Relaxed structures: Ge2Sb2Se5

A uniaxial stress strained Ge2Sb2Se5 along [100]. Positive strain is tensile. Indices refer to the conventional cell of the ordered crystal (Cm). On the tetragonal axes of the simpler crystal in which Ge and Sb aren't told apart, [100] is of the type <110>. The atoms and the rest of the lattice relaxed, so that the only stress is the imposed one.

Ge2Sb2Se5 (Cm), relaxed in SOGGA (VASP):
{"group": "Cm", "cell": {"a": 12.511, "b": 5.61, "c": 8.846, "beta": 134.56}, "sites": [["Ge", "2a", 0.0926, 0, 0.3726], ["Ge", "2a", 0.4864, 0, 0.984], ["Sb", "2a", 0.1874, 0.5, 0.7948], ["Sb", "2a", 0.3131, 0, 0.2169], ["Se", "2a", 0.0023, 0, 0.0079], ["Se", "2a", 0.1024, 0.5, 0.3965], ["Se", "2a", 0.2077, 0, 0.8063], ["Se", "2a", 0.3078, 0.5, 0.2104], ["Se", "2a", 0.4002, 0, 0.6106]]}

Ge2Sb2Se5 (Cm), +0.5% uniaxial strain along [100], relaxed in r2SCAN (VASP) (doubtful: the cells may differ in a second way, such as a distortion that only some of them made, so their differences needn't come from the stated change):
{"group": "Cm", "cell": {"a": 12.793, "b": 5.706, "c": 9.06, "beta": 133.83}, "sites": [["Ge", "2a", 0.0796, 0, 0.3555], ["Ge", "2a", 0.4796, 0, 0.9959], ["Sb", "2a", 0.1841, 0.5, 0.7929], ["Sb", "2a", 0.3157, 0, 0.2315], ["Se", "2a", 0.0101, 0, 0.0175], ["Se", "2a", 0.0937, 0.5, 0.3832], ["Se", "2a", 0.2154, 0, 0.8151], ["Se", "2a", 0.3095, 0.5, 0.1969], ["Se", "2a", 0.4124, 0, 0.6117]]}

Ge2Sb2Se5 (Cm), +0.5% uniaxial strain along [100], relaxed in PBEsol (GPAW):
{"group": "Cm", "cell": {"a": 12.673, "b": 5.634, "c": 8.942, "beta": 134.86}, "sites": [["Ge", "2a", 0.0925, 0, 0.8128], ["Ge", "2a", 0.4847, 0, 0.9805], ["Sb", "2a", 0.1876, 0.5, 0.5786], ["Sb", "2a", 0.313, 0, 0.4038], ["Se", "2a", 0.0033, 0, 0.9978], ["Se", "2a", 0.0982, 0.5, 0.8051], ["Se", "2a", 0.2092, 0, 0.6133], ["Se", "2a", 0.3084, 0.5, 0.4111], ["Se", "2a", 0.403, 0, 0.1971]]}

Ge2Sb2Se5 (Cm), +0.5% uniaxial strain along [100], relaxed in SOGGA (VASP):
{"group": "Cm", "cell": {"a": 12.563, "b": 5.608, "c": 8.877, "beta": 134.87}, "sites": [["Ge", "2a", 0.0957, 0, 0.8162], ["Ge", "2a", 0.4858, 0, 0.9856], ["Sb", "2a", 0.1899, 0.5, 0.5811], ["Sb", "2a", 0.3136, 0, 0.4077], ["Se", "2a", 0.0011, 0, 0.996], ["Se", "2a", 0.1005, 0.5, 0.807], ["Se", "2a", 0.2067, 0, 0.6099], ["Se", "2a", 0.3071, 0.5, 0.4054], ["Se", "2a", 0.3997, 0, 0.1911]]}

Ge2Sb2Se5 (Cm), +1% uniaxial strain along [100], relaxed in r2SCAN (VASP) (doubtful: the cells may differ in a second way, such as a distortion that only some of them made, so their differences needn't come from the stated change):
{"group": "Cm", "cell": {"a": 12.856, "b": 5.707, "c": 9.105, "beta": 134.16}, "sites": [["Ge", "2a", 0.0802, 0, 0.3559], ["Ge", "2a", 0.4793, 0, 0.9982], ["Sb", "2a", 0.185, 0.5, 0.7947], ["Sb", "2a", 0.316, 0, 0.2326], ["Se", "2a", 0.0098, 0, 0.0177], ["Se", "2a", 0.0929, 0.5, 0.3821], ["Se", "2a", 0.2147, 0, 0.8134], ["Se", "2a", 0.3097, 0.5, 0.1958], ["Se", "2a", 0.4123, 0, 0.6095]]}

Ge2Sb2Se5 (Cm), +1% uniaxial strain along [100], relaxed in PBEsol (GPAW):
{"group": "Cm", "cell": {"a": 12.652, "b": 5.633, "c": 8.972, "beta": 134.77}, "sites": [["Ge", "2a", 0.0931, 0, 0.8134], ["Ge", "2a", 0.4844, 0, 0.9782], ["Sb", "2a", 0.188, 0.5, 0.5783], ["Sb", "2a", 0.3127, 0, 0.4024], ["Se", "2a", 0.0032, 0, 0.9976], ["Se", "2a", 0.0972, 0.5, 0.8042], ["Se", "2a", 0.2091, 0, 0.6145], ["Se", "2a", 0.3089, 0.5, 0.4127], ["Se", "2a", 0.4034, 0, 0.1987]]}

Ge2Sb2Se5 (Cm), +1% uniaxial strain along [100], relaxed in SOGGA (VASP):
{"group": "Cm", "cell": {"a": 12.55, "b": 5.608, "c": 8.906, "beta": 134.77}, "sites": [["Ge", "2a", 0.0948, 0, 0.8153], ["Ge", "2a", 0.4853, 0, 0.9816], ["Sb", "2a", 0.1893, 0.5, 0.5798], ["Sb", "2a", 0.3129, 0, 0.4048], ["Se", "2a", 0.0013, 0, 0.9968], ["Se", "2a", 0.0995, 0.5, 0.8066], ["Se", "2a", 0.2075, 0, 0.6124], ["Se", "2a", 0.3085, 0.5, 0.4087], ["Se", "2a", 0.4009, 0, 0.1941]]}

Ge2Sb2Se5 (Cm), +1.5% uniaxial strain along [100], relaxed in r2SCAN (VASP) (doubtful: the cells may differ in a second way, such as a distortion that only some of them made, so their differences needn't come from the stated change):
{"group": "Cm", "cell": {"a": 12.919, "b": 5.706, "c": 9.146, "beta": 134.48}, "sites": [["Ge", "2a", 0.0808, 0, 0.3566], ["Ge", "2a", 0.4795, 0, 0.0009], ["Sb", "2a", 0.1852, 0.5, 0.7952], ["Sb", "2a", 0.3154, 0, 0.2323], ["Se", "2a", 0.01, 0, 0.0185], ["Se", "2a", 0.0925, 0.5, 0.382], ["Se", "2a", 0.2145, 0, 0.8122], ["Se", "2a", 0.3099, 0.5, 0.1947], ["Se", "2a", 0.4122, 0, 0.6076]]}

Ge2Sb2Se5 (Cm), +1.5% uniaxial strain along [100], relaxed in PBEsol (GPAW):
{"group": "Cm", "cell": {"a": 12.633, "b": 5.632, "c": 8.985, "beta": 134.56}, "sites": [["Ge", "2a", 0.0084, 0.5, 0.0243], ["Ge", "2a", 0.2796, 0, 0.1861], ["Sb", "2a", 0.1101, 0, 0.4218], ["Sb", "2a", 0.4115, 0.5, 0.5993], ["Se", "2a", 0.0054, 0, 0.0024], ["Se", "2a", 0.0934, 0.5, 0.3842], ["Se", "2a", 0.2034, 0, 0.7995], ["Se", "2a", 0.293, 0.5, 0.1968], ["Se", "2a", 0.3952, 0, 0.5856]]}

Ge2Sb2Se5 (Cm), +1.5% uniaxial strain along [100], relaxed in SOGGA (VASP):
{"group": "Cm", "cell": {"a": 12.532, "b": 5.606, "c": 8.914, "beta": 134.54}, "sites": [["Ge", "2a", 0.0054, 0.5, 0.0203], ["Ge", "2a", 0.2794, 0, 0.1848], ["Sb", "2a", 0.1099, 0, 0.4209], ["Sb", "2a", 0.4092, 0.5, 0.5968], ["Se", "2a", 0.0045, 0, 0.0032], ["Se", "2a", 0.0938, 0.5, 0.3856], ["Se", "2a", 0.2059, 0, 0.8043], ["Se", "2a", 0.293, 0.5, 0.1946], ["Se", "2a", 0.3989, 0, 0.5895]]}

Ge2Sb2Se5 (Cm), +1.5% uniaxial strain along [100], other dimensions held, relaxed in r2SCAN (VASP) (doubtful: the cells may differ in a second way, such as a distortion that only some of them made, so their differences needn't come from the stated change):
{"group": "Cm", "cell": {"a": 12.925, "b": 5.706, "c": 9.038, "beta": 133.02}, "sites": [["Ge", "2a", 0.0716, 0, 0.3484], ["Ge", "2a", 0.479, 0, 0.9918], ["Sb", "2a", 0.1826, 0.5, 0.7894], ["Sb", "2a", 0.3165, 0, 0.232], ["Se", "2a", 0.0119, 0, 0.0193], ["Se", "2a", 0.0878, 0.5, 0.3803], ["Se", "2a", 0.222, 0, 0.8226], ["Se", "2a", 0.3093, 0.5, 0.1967], ["Se", "2a", 0.4193, 0, 0.6195]]}

Ge2Sb2Se5 (Cm), +1.5% uniaxial strain along [100], other dimensions held, relaxed in PBEsol (GPAW):
{"group": "Cm", "cell": {"a": 12.696, "b": 5.635, "c": 8.979, "beta": 134.53}, "sites": [["Ge", "2a", 0.0903, 0, 0.8105], ["Ge", "2a", 0.4841, 0, 0.9771], ["Sb", "2a", 0.1865, 0.5, 0.5773], ["Sb", "2a", 0.312, 0, 0.4007], ["Se", "2a", 0.0043, 0, 0.9989], ["Se", "2a", 0.0953, 0.5, 0.8015], ["Se", "2a", 0.2117, 0, 0.6176], ["Se", "2a", 0.3101, 0.5, 0.4147], ["Se", "2a", 0.4057, 0, 0.2015]]}

Ge2Sb2Se5 (Cm), +1.5% uniaxial strain along [100], other dimensions held, relaxed in SOGGA (VASP):
{"group": "Cm", "cell": {"a": 12.596, "b": 5.609, "c": 8.92, "beta": 134.57}, "sites": [["Ge", "2a", 0.092, 0, 0.8124], ["Ge", "2a", 0.4852, 0, 0.9813], ["Sb", "2a", 0.1872, 0.5, 0.5782], ["Sb", "2a", 0.312, 0, 0.4034], ["Se", "2a", 0.0026, 0, 0.9977], ["Se", "2a", 0.0977, 0.5, 0.8037], ["Se", "2a", 0.2103, 0, 0.6156], ["Se", "2a", 0.3099, 0.5, 0.4111], ["Se", "2a", 0.4031, 0, 0.1965]]}
